Computed properties of Ca3AsIBr2 (P4/mmm)

This crystal was derived from Ca3AsClBr2 (P4/mmm) by replacing Cl by I.

How was it computed?
The geometry is from r2SCAN (our DFT code, 500 eV cutoff) under symmetry constraints. Single-point runs followed with the hybrid HSE06 (our DFT code). Values from PBEsol (our DFT code) and the machine-learned potential SevenNet-0 follow a separate relaxation.

Computing times, on virtual CPUs of a shared AMD EPYC server
Method | k-points | One run
r2SCAN (our DFT code) | 5×5×5 | 32 s on 1 CPU
PBEsol (our DFT code) | 5×5×5 | 20 s on 1 CPU
TM (VASP) | 5×5×5 | not given
MS2 (VASP) | 5×5×5 | not given
HSE06 (our DFT code) | 3×3×3 | 39 s on 1 CPU
DSH (VASP) | 3×3×3 | not given
SevenNet-0 | n/a | under 1 s on 1 CPU
One run is the wall time to compute the 7-atom cell from scratch, at fixed geometry with those k-points, plus any analysis of its bands, orbitals and charges, which differs between methods. One run of DSH (VASP) leaves out the run for its permittivity.

Spin-orbit coupling is left out of the properties listed below, though the crystal holds I. The formation energy's elemental references include the Br2 molecule and the I2 molecule.

What does the calculation predict?
Property | r2SCAN | HSE06 | PBEsol | SevenNet-0
Band gap (eV) | 1.77 | 2.24 | 1.29 | n/a
Formation energy (eV/atom) | −2.002 | n/a | −1.783 | −1.765
Volume per atom (Å³) | 31.33 | n/a | 30.22 | 31.92
Bulk modulus (GPa) | n/a | n/a | 36 | 37
Harmonic-mean electron mass (m_e) | 0.368 | n/a | 0.324 | n/a
Harmonic-mean hole mass (m_e) | 0.39 | n/a | 0.32 | n/a

In r2SCAN the gap is direct; the valence edge is mainly As p; the conduction edge is mainly Ca d. The hybrid DSH in the program VASP disagrees on the band gap, giving 2.98 eV. GLLB-SC in the program GPAW has no result, as it didn't converge within the allowed steps.

What is known of its stability?
At 0 K, r2SCAN finds a vibration that is very soft or unstable.

Where are the atoms?
The crystal is tetragonal (P4/mmm). Its primitive cell in POSCAR format:
Ca3AsIBr2
1.0
6.1032 0 0
0 6.1032 0
0 0 5.8877
I Ca As Br
1 3 1 2
Direct
0.5 0.5 0.5
0 0 0
0 0.5 0.5
0.5 0 0.5
0 0 0.5
0 0.5 0
0.5 0 0